Relaxed structures: CaSeO4

One point defect at a time was put into CaSeO4: O vacancy; Ca vacancy; Se vacancy. The perfect cell has 24 atoms. Its lattice was held, and the atoms relaxed.

A neutral O vacancy in CaSeO4 (I41/a), 24-atom cell, relaxed in r2SCAN (VASP):
23
Lattice="-2.5347 -2.5347 5.8152 2.5347 2.5347 5.8152 -5.0694 5.0694 0" pbc="T T T"
O -3.846 4.456 2.034
Se -2.493 0.058 2.797
Se -2.556 5.071 2.891
O -1.895 -1.244 3.738
O -1.867 3.855 3.774
O -3.173 6.299 3.812
O -3.241 1.174 3.852
O -0.662 1.217 4.837
O -4.373 3.867 4.945
Ca -7.463 2.572 5.677
Se 0.024 0.051 5.793
Ca -2.557 2.436 5.809
Se -0.014 5.007 5.864
O -1.208 -0.611 6.689
O -1.277 4.372 6.718
O -3.848 5.863 6.678
O -3.877 0.508 6.844
O -3.903 3.207 7.772
O -1.333 1.893 7.879
Ca -2.53 5.034 8.731
Ca -2.414 0.122 8.789
O -3.145 3.726 10.784
O -1.877 1.211 10.851

A neutral Ca vacancy in CaSeO4 (I41/a), 24-atom cell, spin-polarized, relaxed in r2SCAN (VASP):
23
Lattice="-2.5347 -2.5347 5.8152 2.5347 2.5347 5.8152 -5.0694 5.0694 0" pbc="T T T"
O -1.347 0.676 1.953
O -3.787 4.439 2.077
Ca -5.069 2.535 2.926
Se -2.535 5.069 2.938
O -1.852 -1.198 3.8
O -3.217 1.198 3.8
O -1.93 3.839 3.896
O -3.14 6.299 3.896
O -0.514 1.139 4.853
O -4.251 3.753 4.939
Ca -2.67 -2.363 5.831
Ca -2.4 2.363 5.831
Se -4.941 5.025 5.802
Se -0.128 5.113 5.802
O -1.102 -0.727 6.654
O -3.968 0.727 6.654
O -1.32 4.431 6.714
O -3.75 5.707 6.714
O -1.188 1.859 7.768
O -3.817 3.165 7.893
Se 0 2.535 8.676
O -2.021 1.396 10.668
O -3.353 3.851 10.754

A neutral Se vacancy in CaSeO4 (I41/a), 24-atom cell, spin-polarized, relaxed in r2SCAN (VASP):
23
Lattice="-2.5347 -2.5347 5.8152 2.5347 2.5347 5.8152 -5.0694 5.0694 0" pbc="T T T"
Ca -5.032 4.964 0.184
O -3.688 4.358 2.065
O -1.044 0.563 2.212
O -1.232 -0.46 3.045
Ca 0 2.535 3.039
Se -2.535 5.069 2.994
O -1.885 3.837 3.899
O -3.184 6.302 3.899
O -4.589 3.845 4.905
O -0.795 1.323 5.058
Se -4.966 -0.03 5.83
Se -0.104 0.03 5.83
Ca -2.572 2.64 5.999
O -1.202 4.469 6.662
O -3.868 5.67 6.662
O -1.285 -0.642 6.773
O -3.784 0.642 6.773
O -3.916 3.246 7.88
O -1.491 1.971 8.027
Ca -2.535 5.069 8.654
O -1.303 2.994 8.86
O -3.016 3.759 10.721
O -1.74 1.211 10.873

A neutral Se vacancy in CaSeO4 (I41/a), 24-atom cell, spin-polarized, relaxed in PBEsol (GPAW):
23
Lattice="-2.5253 -2.5253 5.8009 2.5253 2.5253 5.8009 -5.0507 5.0507 0" pbc="T T T"
Ca -5.013 4.943 0.188
O -3.676 4.322 2.049
O -1.008 0.552 2.218
O -1.209 -0.458 3.041
Ca 0 2.525 3.031
Se -2.525 5.051 2.986
O -1.862 3.817 3.895
O -3.189 6.284 3.895
O -4.551 3.82 4.887
O -0.805 1.333 5.037
Se -4.947 -0.031 5.807
Se -0.104 0.031 5.807
Ca -2.563 2.633 5.988
O -1.198 4.434 6.656
O -3.853 5.667 6.656
O -1.291 -0.649 6.754
O -3.759 0.649 6.754
O -3.9 3.254 7.849
O -1.517 1.973 8.018
Ca -2.525 5.051 8.634
O -1.316 2.983 8.842
O -3.025 3.756 10.688
O -1.72 1.193 10.838
